Computed properties of MoW3N8 (P-6m2)

This crystal was derived from MoN2 (P-6m2) by replacing 75% of the Mo by W in an ordered pattern.

How was it computed?
We optimised the atoms and lattice with plane-wave r2SCAN in our DFT code, keeping the symmetry. For comparison we relaxed it with the hybrid HSE06 (our DFT code) and PBEsol (our DFT code).

Computing times, on virtual CPUs of a shared AMD EPYC server
Method | k-points | One run
r2SCAN (our DFT code) | 7×6×6 | 38 s on 1 CPU
PBEsol (our DFT code) | 7×6×6 | 20 s on 1 CPU
r2SCAN+rVV10+SOC (our DFT code) | 7×6×6 | 86 s on 1 CPU
HSE06 (our DFT code) | 4×3×3 | 53 s on 1 CPU
One run is the wall time to compute the 12-atom cell from scratch, at fixed geometry with those k-points, plus any analysis of its bands, orbitals and charges, which differs between methods. Semilocal runs correct the energies, forces and stresses of HSE06 (our DFT code) for a coarse k-mesh, and a single run's time leaves them out.

Spin-orbit coupling is left out of the properties listed below, though the crystal holds W. The HSE06 k-mesh is coarse, which can put its gap about 0.05 eV off.

Where are the atoms?
data_MoW3N8
_symmetry_space_group_name_H-M 'P-6m2'
_symmetry_Int_Tables_number 187
_cell_length_a 5.819
_cell_length_b 5.819
_cell_length_c 3.888
_cell_angle_alpha 90
_cell_angle_beta 90
_cell_angle_gamma 120
loop_
_atom_site_label
_atom_site_fract_x
_atom_site_fract_y
_atom_site_fract_z
N1 0.5013 0.0026 0.3189
N2 0 0 0.3177
W1 0.3339 0.1669 0
Mo1 0.3333 0.6667 0

Mo has 6 N at 2.10 Å; W has 6 N at 2.08 to 2.09 Å.

What does the calculation predict?
Band gap (eV): r2SCAN gives 1.22, HSE06 gives 1.54, PBEsol gives 1.10
Formation energy (eV/atom): r2SCAN gives −0.373, HSE06 gives −0.270, PBEsol gives −0.487
Volume per atom (Å³): r2SCAN gives 9.50, HSE06 gives 9.35, PBEsol gives 9.39
Mean static permittivity: r2SCAN gives 13.7, PBEsol gives 14.0
Bulk modulus (GPa): HSE06 gives 392, PBEsol gives 372
Harmonic-mean electron mass (m_e): HSE06 gives 0.459

In r2SCAN the gap is indirect; the valence edge is mainly N p and W d. OptB86b-vdW in the program VASP disagrees on the harmonic-mean electron mass, giving 0.692 m_e.

What is known of its stability?
At 0 K, r2SCAN finds no imaginary vibration at the zone centre.